Relaxed structures: TaSbO5

In TaSbO5 at 20 GPa, every O atom was replaced by S or Se. Each began in the structure of TaSbO5, and the atoms and the lattice relaxed at 20 GPa within its symmetry.

TaSbO5 (I4mm), at 20 GPa, relaxed in PBEsol (GPAW):
{"group": "I4mm", "cell": {"a": 5.254, "c": 7.88}, "sites": [["O", "2a", 0, 0, 0.0005], ["O", "8c", 0.2489, 0.2489, 0.2472], ["Sb", "2a", 0, 0, 0.2333], ["Ta", "2a", 0, 0, 0.7775]]}

TaSbS5 (I4mm), at 20 GPa, relaxed in PBEsol (GPAW):
{"group": "I4mm", "cell": {"a": 6.104, "c": 7.562}, "sites": [["S", "2a", 0, 0, 0.0291], ["S", "8c", 0.2367, 0.2367, 0.2099], ["Sb", "2a", 0, 0, 0.3911], ["Ta", "2a", 0, 0, 0.7403]]}

TaSbSe5 (I4mm), at 20 GPa, relaxed in PBEsol (GPAW):
{"group": "I4mm", "cell": {"a": 6.454, "c": 7.759}, "sites": [["Sb", "2a", 0, 0, 0.3969], ["Se", "2a", 0, 0, 0.0289], ["Se", "8c", 0.2398, 0.2398, 0.2108], ["Ta", "2a", 0, 0, 0.731]]}
